Computed properties of Ir8Cu (I4/mmm)

Ir8Cu was modelled from Co8Cu (I4/mmm) by replacing Co by Rh, then replacing Rh by Ir.

How was it computed?
r2SCAN: meta-GGA DFT (our DFT code), gave the structure
HSE12: hybrid DFT (our DFT code), relaxed for itself
PBEsol: plane-wave DFT (our DFT code), relaxed for itself
PET-OMat-S: machine-learned potential, relaxed for itself

Computing times, on virtual CPUs of a shared AMD EPYC server
Method | k-points | One run
r2SCAN (our DFT code) | 9×9×9 | 71 s on 1 CPU
PBEsol (our DFT code) | 9×9×9 | 45 s on 1 CPU
MS-B86bl (VASP) | 9×9×9 | not given
r2SCAN+rVV10 (our DFT code) | 9×9×9 | 44 s on 1 CPU
HSE12 (our DFT code) | 9×9×9 | 58 s on 16 CPUs
PET-OMat-S | n/a | under 1 s on 1 CPU
PBEsol+DMFT (w2dynamics) | 10×10×10 | not given
One run is the wall time to compute the 9-atom cell from scratch, at fixed geometry with those k-points, plus any analysis of its bands, orbitals and charges, which differs between methods. DMFT's k-points and times are for primitive cells, which can have fewer atoms, and one run covers its bands and all the iterations of its loop.

HSE12 tends to make a metal's bands too wide and its moments too large, so a GGA is often nearer to measurement. HSE12 is a refit of the screened hybrid HSE06, with more exact exchange. The density of states is a broadened average over interpolated bands, and can be 20% or more from the value at the Fermi level itself.

What does the calculation predict?
Property | r2SCAN | HSE12 | PBEsol | PET-OMat-S
Formation energy (eV/atom) | 0.085 | n/a | 0.090 | 0.069
Volume per atom (Å³) | 14.02 | 13.81 | 13.86 | 14.32
Bulk modulus (GPa) | 341 | n/a | 351 | 300
Density of states at E_F (states/eV per atom) | 1.07 | 0.68 | 1.10 | n/a
Shear modulus (GPa) | 180 | n/a | 185 | 158
Debye temperature from elasticity (K) | 402 | n/a | 407 | 378
Highest phonon at Γ (cm⁻¹) | n/a | n/a | 201 | 191

It has no band gap in r2SCAN, and the states at the Fermi level are mainly Ir d. It has none in HSE12 either. The tight-binding model GFN1-xTB disagrees on the shear modulus, giving 64 GPa. Dynamical mean-field theory (PBEsol+DMFT in w2dynamics; U = 9.4 eV and J = 0.98 eV on Cu d) describes the paramagnet at 600 K. Such results depend on U and J. The paramagnet is a Fermi liquid. It has a mass enhancement of 1.0 and no large unscreened d moment.

What is known of its stability?
At 0 K, PBEsol finds no imaginary vibration at the zone centre. In r2SCAN it is unstable against its elements.

Where are the atoms?
data_Ir8Cu
_symmetry_space_group_name_H-M 'I4/mmm'
_symmetry_Int_Tables_number 139
_cell_length_a 8.116
_cell_length_b 8.116
_cell_length_c 3.832
_cell_angle_alpha 90
_cell_angle_beta 90
_cell_angle_gamma 90
loop_
_atom_site_label
_atom_site_fract_x
_atom_site_fract_y
_atom_site_fract_z
Ir1 0.3305 0.3305 0
Ir2 0 0.3331 0
Cu1 0 0 0